Relaxed structures: VW2S4

In VW2S4, every V atom was replaced by Nb or Ta. Each began in the structure of VW2S4, and the atoms and the lattice relaxed within its symmetry.

VW2S4 (C2/m), spin-polarized, relaxed in r2SCAN+D3(BJ):
{"group": "C2/m", "cell": {"a": 12.947, "b": 3.233, "c": 5.909, "beta": 113.54}, "sites": [["S", "4i", 0.1064, 0, 0.4484], ["S", "4i", 0.1402, 0.5, 0.978], ["V", "2a", 0, 0, 0], ["W", "4i", 0.2425, 0.5, 0.6837]]}

NbW2S4 (C2/m), unstable to distortion according to a learned potential, relaxed in r2SCAN:
{"group": "C2/m", "cell": {"a": 13.415, "b": 3.15, "c": 5.994, "beta": 113.06}, "sites": [["Nb", "2a", 0, 0, 0], ["S", "4i", 0.1114, 0, 0.4492], ["S", "4i", 0.142, 0.5, 0.9736], ["W", "4i", 0.2433, 0.5, 0.6871]]}

NbW2S4 (C2/m), unstable to distortion according to a learned potential, relaxed in PBEsol:
{"group": "C2/m", "cell": {"a": 13.197, "b": 3.111, "c": 5.965, "beta": 113.18}, "sites": [["Nb", "2a", 0, 0, 0], ["S", "4i", 0.1083, 0, 0.4491], ["S", "4i", 0.1422, 0.5, 0.9711], ["W", "4i", 0.244, 0.5, 0.6892]]}

NbW2S4 (C2/m), unstable to distortion according to a learned potential, relaxed in r2SCAN+D3(BJ):
{"group": "C2/m", "cell": {"a": 13.315, "b": 3.134, "c": 5.964, "beta": 113.02}, "sites": [["Nb", "2a", 0, 0, 0], ["S", "4i", 0.1102, 0, 0.4498], ["S", "4i", 0.1418, 0.5, 0.9725], ["W", "4i", 0.2435, 0.5, 0.6877]]}

NbW2S4 (C2/m), unstable to distortion according to a learned potential, relaxed in HSE06:
{"group": "C2/m", "cell": {"a": 13.346, "b": 3.123, "c": 5.966, "beta": 112.89}, "sites": [["Nb", "2a", 0, 0, 0], ["S", "4i", 0.1115, 0, 0.4486], ["S", "4i", 0.1422, 0.5, 0.9739], ["W", "4i", 0.2432, 0.5, 0.688]]}

TaW2S4 (C2/m), unstable to distortion according to a learned potential, relaxed in PBEsol:
{"group": "C2/m", "cell": {"a": 13.198, "b": 3.099, "c": 5.962, "beta": 113.23}, "sites": [["S", "4i", 0.1076, 0, 0.4466], ["S", "4i", 0.141, 0.5, 0.9692], ["Ta", "2a", 0, 0, 0], ["W", "4i", 0.2433, 0.5, 0.6886]]}

TaW2S4 (C2/m), unstable to distortion according to a learned potential, relaxed in r2SCAN+D3(BJ):
{"group": "C2/m", "cell": {"a": 13.288, "b": 3.12, "c": 5.966, "beta": 113.14}, "sites": [["S", "4i", 0.1089, 0, 0.4462], ["S", "4i", 0.1403, 0.5, 0.97], ["Ta", "2a", 0, 0, 0], ["W", "4i", 0.2427, 0.5, 0.6869]]}

TaW2S4 (C2/m), unstable to distortion according to a learned potential, relaxed in HSE06:
{"group": "C2/m", "cell": {"a": 13.326, "b": 3.111, "c": 5.976, "beta": 113.02}, "sites": [["S", "4i", 0.1105, 0, 0.4456], ["S", "4i", 0.1409, 0.5, 0.971], ["Ta", "2a", 0, 0, 0], ["W", "4i", 0.2424, 0.5, 0.6868]]}

TaW2S4 (C2/m), held on the lattice of VW2S4, relaxed in r2SCAN:
{"group": "C2/m", "cell": {"a": 13.105, "b": 3.253, "c": 5.922, "beta": 113.25}, "sites": [["S", "4i", 0.1094, 0, 0.4507], ["S", "4i", 0.1394, 0.5, 0.9724], ["Ta", "2a", 0, 0, 0], ["W", "4i", 0.2421, 0.5, 0.6861]]}

TaW2S4 (C2/m), held on the lattice of VW2S4, relaxed in PBEsol:
{"group": "C2/m", "cell": {"a": 12.61, "b": 3.106, "c": 5.917, "beta": 114.05}, "sites": [["S", "4i", 0.101, 0, 0.4483], ["S", "4i", 0.1413, 0.5, 0.9658], ["Ta", "2a", 0, 0, 0], ["W", "4i", 0.2436, 0.5, 0.6884]]}

TaW2S4 (C2/m), held on the lattice of VW2S4, relaxed in r2SCAN+D3(BJ):
{"group": "C2/m", "cell": {"a": 12.947, "b": 3.234, "c": 5.909, "beta": 113.54}, "sites": [["S", "4i", 0.1073, 0, 0.4512], ["S", "4i", 0.1395, 0.5, 0.9707], ["Ta", "2a", 0, 0, 0], ["W", "4i", 0.2426, 0.5, 0.6865]]}

TaW2S4 (C2/m), held on the lattice of VW2S4, relaxed in HSE06:
{"group": "C2/m", "cell": {"a": 13.21, "b": 3.228, "c": 5.892, "beta": 112.5}, "sites": [["S", "4i", 0.1113, 0, 0.4506], ["S", "4i", 0.1402, 0.5, 0.9745], ["Ta", "2a", 0, 0, 0], ["W", "4i", 0.2416, 0.5, 0.6866]]}
